Relaxed structures: ScGaAlInN4

In ScGaAlInN4, one Sc atom in 4 was replaced by Mg, Ti or Cd. All runs used one cell of 32 atoms, in which the atoms and the lattice relaxed.

ScGaAlInN4 (Pm), relaxed in HSE06:
{"group": "Pm", "cell": {"a": 5.401, "b": 3.325, "c": 5.723, "beta": 90.18}, "sites": [["Al", "1b", 0.506, 0.5, 0.8352], ["Ga", "1a", 0.505, 0, 0.3315], ["In", "1b", 0.0041, 0.5, 0.5035], ["N", "1a", 0.3961, 0, 0.9912], ["N", "1a", 0.862, 0, 0.3265], ["N", "1b", 0.4043, 0.5, 0.5067], ["N", "1b", 0.8531, 0.5, 0.8418], ["Sc", "1a", 0.9965, 0, 0.997]]}

ScGaAlInN4 (Pm), relaxed in HISS:
{"group": "Pm", "cell": {"a": 5.37, "b": 3.311, "c": 5.696, "beta": 90.17}, "sites": [["Al", "1b", 0.5062, 0.5, 0.8347], ["Ga", "1a", 0.5052, 0, 0.3317], ["In", "1b", 0.0038, 0.5, 0.5031], ["N", "1a", 0.3971, 0, 0.9921], ["N", "1a", 0.8619, 0, 0.3281], ["N", "1b", 0.4035, 0.5, 0.5057], ["N", "1b", 0.8535, 0.5, 0.8404], ["Sc", "1a", 0.9959, 0, 0.9974]]}

Mg substituting for Sc in ScGaAlInN4 (Pm), 1 in 4, spin-polarized, relaxed in r2SCAN:
32
Lattice="5.4209 0 -5.7184 -5.4441 0 -5.7373 -5.4325 6.5806 -0.0094" pbc="T T T"
N 0.744 0 -9.625
Ga -2.752 3.289 -9.57
N -2.211 1.642 -8.554
In -0.048 1.633 -8.576
In -5.48 4.947 -8.585
N -2.214 4.937 -8.557
Al -2.779 1.633 -6.669
Al 2.672 1.634 -6.661
Al -8.211 4.948 -6.678
N -4.642 4.924 -6.653
Al -2.761 4.947 -6.67
N -4.641 1.631 -6.629
N 0.79 1.657 -6.644
N -2.136 0 -5.784
N 3.253 0 -5.776
N -7.603 3.29 -5.79
Sc -5.44 3.267 -5.753
N -2.171 3.29 -5.781
Sc 0.014 0 -5.744
Mg 5.385 0 -5.741
Sc -0.008 3.313 -5.744
Ga -2.76 0 -3.865
N 0.765 0 -3.854
Ga 2.702 0 -3.858
N -4.67 3.299 -3.864
N 0.763 3.282 -3.854
Ga -2.74 3.292 -3.842
N -2.202 1.644 -2.829
In -0.037 1.633 -2.799
In -5.469 4.947 -2.809
N -2.199 4.938 -2.826
N -4.63 4.949 -0.901

Mg substituting for Sc in ScGaAlInN4 (Pm), 1 in 4, spin-polarized, relaxed in PBEsol:
32
Lattice="5.4134 0 -5.7011 -5.4412 0 -5.7243 -5.4273 6.5744 -0.0116" pbc="T T T"
N 0.74 0 -9.591
Ga -2.753 3.286 -9.547
In -0.052 1.634 -8.554
In -5.48 4.941 -8.565
N -2.21 1.641 -8.536
N -2.212 4.931 -8.538
Al -2.775 1.631 -6.652
Al -8.202 4.943 -6.663
Al -2.759 4.941 -6.654
N -4.642 1.636 -6.612
Al 2.668 1.634 -6.642
N 0.782 1.655 -6.62
N -4.645 4.919 -6.632
N -2.13 0 -5.766
N 3.247 0 -5.758
N -7.592 3.287 -5.777
N -2.165 3.288 -5.765
Sc 0.008 0 -5.729
Mg 5.373 0 -5.721
Sc -5.443 3.266 -5.741
Sc -0.015 3.308 -5.729
Ga -2.757 0 -3.854
N -4.668 3.296 -3.862
N 0.76 3.278 -3.85
N 0.76 0 -3.845
Ga 2.697 0 -3.845
Ga -2.739 3.289 -3.834
N -2.198 1.643 -2.826
In -0.039 1.635 -2.795
In -5.466 4.94 -2.807
N -2.196 4.934 -2.823
N -4.628 4.939 -0.899

Ti substituting for Sc in ScGaAlInN4 (Pm), 1 in 4, relaxed in r2SCAN:
32
Lattice="5.4216 0 -5.7178 -5.4166 0 -5.7099 -5.4191 6.6332 0.004" pbc="T T T"
N 0.705 0 -9.679
Ga -2.744 3.315 -9.528
N -2.22 1.661 -8.511
In -0.045 1.654 -8.548
In -5.464 4.98 -8.544
N -2.219 4.984 -8.538
Al 2.714 1.673 -6.662
Al -2.706 4.96 -6.658
N -4.638 1.552 -6.559
Al -2.729 1.637 -6.636
N 0.843 1.664 -6.611
Al -8.148 4.997 -6.632
N -4.576 4.969 -6.607
N -2.125 0 -5.758
Sc 0.026 0 -5.751
N 3.413 0 -5.769
N -7.563 3.335 -5.762
N -2.144 3.299 -5.766
Sc -5.399 3.306 -5.732
Sc 0.02 3.327 -5.736
N 0.771 0 -3.873
Ga -2.741 0 -3.839
Ga 2.697 0 -3.802
N -4.683 3.319 -3.842
Ga -2.747 3.318 -3.814
N 0.736 3.314 -3.846
N -2.222 1.649 -2.824
In -0.047 1.64 -2.844
In -5.466 4.994 -2.84
N -2.222 4.973 -2.797
N -4.64 5.081 -0.845
Ti 0.02 0 -0.028

Ti substituting for Sc in ScGaAlInN4 (Pm), 1 in 4, relaxed in PBEsol:
32
Lattice="5.411 0 -5.699 -5.4119 0 -5.6966 -5.4115 6.623 0.0012" pbc="T T T"
N 0.697 0 -9.65
Ga -2.742 3.31 -9.504
N -2.22 1.658 -8.494
In -0.052 1.653 -8.522
In -5.463 4.97 -8.521
N -2.219 4.976 -8.519
Al -2.725 1.634 -6.617
N 0.834 1.662 -6.588
Al 2.71 1.67 -6.64
Al -8.137 4.989 -6.616
N -4.577 4.961 -6.587
Al -2.701 4.953 -6.639
N -4.64 1.547 -6.538
N -2.118 0 -5.742
Sc 0.018 0 -5.736
N 3.41 0 -5.749
N -7.548 3.329 -5.748
Sc -5.398 3.3 -5.722
N -2.136 3.294 -5.749
Sc 0.013 3.323 -5.723
N 0.766 0 -3.864
Ga -2.737 0 -3.829
Ga 2.693 0 -3.792
N -4.679 3.315 -3.838
Ga -2.742 3.313 -3.807
N 0.732 3.308 -3.839
N -2.219 1.647 -2.821
In -0.05 1.638 -2.835
In -5.462 4.985 -2.834
N -2.22 4.965 -2.796
N -4.639 5.076 -0.84
Ti 0.013 0 -0.023

Ti substituting for Sc in ScGaAlInN4 (Pm), 1 in 4, relaxed in HSE06:
32
Lattice="5.4024 0 -5.7185 -5.3965 0 -5.7098 -5.3995 6.6293 0.0044" pbc="T T T"
N 0.691 0 -9.704
Ga -2.743 3.311 -9.522
In -0.041 1.637 -8.544
N -2.208 1.664 -8.512
In -5.44 4.992 -8.539
N -2.213 4.978 -8.543
Al 2.708 1.673 -6.667
Al -2.691 4.956 -6.662
N -4.623 1.556 -6.561
Al -2.712 1.637 -6.638
N 0.838 1.672 -6.608
Al -8.112 4.992 -6.634
N -4.561 4.957 -6.604
N -2.113 0 -5.76
Sc 0.032 0 -5.761
N 3.415 0 -5.776
N -7.53 3.333 -5.756
N -2.13 3.297 -5.761
Sc -5.374 3.303 -5.716
Sc 0.025 3.326 -5.72
N 0.768 0 -3.88
Ga -2.734 0 -3.844
Ga 2.693 0 -3.8
N -4.686 3.318 -3.822
Ga -2.746 3.318 -3.808
N 0.713 3.311 -3.826
In -0.048 1.626 -2.843
N -2.215 1.651 -2.829
In -5.448 5.004 -2.839
N -2.211 4.965 -2.798
N -4.625 5.074 -0.847
Ti 0.029 0 -0.057

Cd substituting for Sc in ScGaAlInN4 (Pm), 1 in 4, spin-polarized, relaxed in r2SCAN:
32
Lattice="5.4793 0 -5.6855 -5.4975 0 -5.699 -5.4884 6.6428 -0.0067" pbc="T T T"
Ga -2.786 3.317 -9.508
N 0.841 0 -9.446
In -5.552 4.954 -8.554
N -2.224 1.654 -8.509
In -0.063 1.688 -8.547
N -2.218 4.974 -8.499
N -4.618 1.719 -6.597
Al -2.762 1.656 -6.619
N 0.785 1.68 -6.618
Al 2.667 1.673 -6.63
Al -8.251 4.987 -6.626
N -4.703 4.963 -6.625
Al -2.821 4.97 -6.637
N -7.669 3.309 -5.752
N -2.129 0 -5.743
Sc 0.046 0 -5.716
N 3.126 0 -5.739
Cd 5.339 0 -5.735
Sc -5.499 3.306 -5.715
N -2.181 3.333 -5.745
Sc -0.01 3.336 -5.708
Ga -2.706 0 -3.827
N 0.743 0 -3.809
Ga 2.675 0 -3.795
N -4.707 3.338 -3.845
Ga -2.777 3.326 -3.816
N 0.782 3.305 -3.838
N -2.209 1.668 -2.807
In -0.032 1.661 -2.797
In -5.52 4.982 -2.804
N -2.215 4.989 -2.817
N -4.609 4.924 -0.905

Cd substituting for Sc in ScGaAlInN4 (Pm), 1 in 4, spin-polarized, relaxed in PBEsol:
32
Lattice="5.4605 0 -5.6646 -5.497 0 -5.6957 -5.4788 6.6269 -0.0156" pbc="T T T"
N 0.81 0 -9.453
Ga -2.792 3.307 -9.491
N -2.228 1.65 -8.498
In -0.068 1.671 -8.525
In -5.547 4.956 -8.541
N -2.23 4.962 -8.489
N -4.625 1.718 -6.596
Al -2.761 1.65 -6.609
N 0.767 1.679 -6.59
Al 2.654 1.67 -6.609
N -4.712 4.948 -6.605
Al -8.24 4.977 -6.624
Al -2.825 4.957 -6.625
N -7.66 3.303 -5.751
N -2.128 0 -5.734
Sc 0.03 0 -5.699
N 3.123 0 -5.726
Cd 5.326 0 -5.705
Sc -5.506 3.299 -5.708
N -2.181 3.324 -5.736
Sc -0.027 3.328 -5.692
Ga -2.726 0 -3.823
N 0.739 0 -3.801
Ga 2.673 0 -3.782
N -4.705 3.328 -3.846
Ga -2.774 3.32 -3.811
N 0.774 3.299 -3.83
N -2.212 1.665 -2.809
In -0.046 1.657 -2.793
In -5.525 4.969 -2.808
N -2.21 4.977 -2.818
N -4.607 4.909 -0.916

Cd substituting for Sc in ScGaAlInN4 (Pm), 1 in 4, spin-polarized, relaxed in HSE06:
32
Lattice="5.4653 0 -5.6934 -5.4735 0 -5.6973 -5.4694 6.6454 -0.002" pbc="T T T"
Ga -2.77 3.322 -9.511
N 0.849 0 -9.421
In -5.531 4.943 -8.552
N -2.208 1.655 -8.513
In -0.062 1.702 -8.55
N -2.194 4.976 -8.502
N -4.605 1.716 -6.593
Al -2.751 1.656 -6.622
N 0.782 1.679 -6.629
Al 2.664 1.675 -6.639
Al -8.221 4.989 -6.624
N -4.688 4.966 -6.631
Al -2.805 4.971 -6.641
Cd 5.319 0 -5.763
N -2.113 0 -5.741
Sc 0.057 0 -5.723
N 3.119 0 -5.739
N -7.634 3.311 -5.747
Sc -5.47 3.307 -5.716
N -2.165 3.335 -5.745
Sc -0.001 3.339 -5.714
Ga -2.672 0 -3.824
N 0.732 0 -3.812
Ga 2.665 0 -3.798
N -4.696 3.337 -3.844
Ga -2.766 3.324 -3.816
N 0.773 3.308 -3.842
N -2.19 1.669 -2.807
In -0.016 1.664 -2.8
In -5.486 4.981 -2.802
N -2.204 4.99 -2.818
N -4.601 4.929 -0.898

Cd substituting for Sc in ScGaAlInN4 (Pm), 1 in 4, spin-polarized, relaxed in HISS:
32
Lattice="5.4348 0 -5.6699 -5.442 0 -5.6729 -5.4384 6.6166 -0.0015" pbc="T T T"
Ga -2.754 3.31 -9.471
N 0.855 0 -9.352
N -2.194 1.648 -8.483
In -0.067 1.703 -8.513
In -5.505 4.913 -8.515
N -2.172 4.955 -8.47
Al -2.742 1.649 -6.594
N -4.585 1.702 -6.57
N 0.776 1.672 -6.612
Al 2.649 1.668 -6.614
N -4.662 4.945 -6.614
Al -2.79 4.949 -6.615
Al -8.181 4.968 -6.596
Cd 5.282 0 -5.755
N -2.107 0 -5.709
Sc 0.061 0 -5.698
N 3.101 0 -5.709
N -7.596 3.297 -5.718
Sc -5.435 3.29 -5.691
N -2.157 3.319 -5.716
Sc 0.004 3.326 -5.69
Ga -2.642 0 -3.803
N 0.729 0 -3.789
Ga 2.648 0 -3.782
N -4.668 3.32 -3.822
Ga -2.751 3.307 -3.8
N 0.771 3.297 -3.82
N -2.168 1.662 -2.799
In -0.008 1.659 -2.791
In -5.447 4.958 -2.792
N -2.191 4.969 -2.811
N -4.582 4.914 -0.898
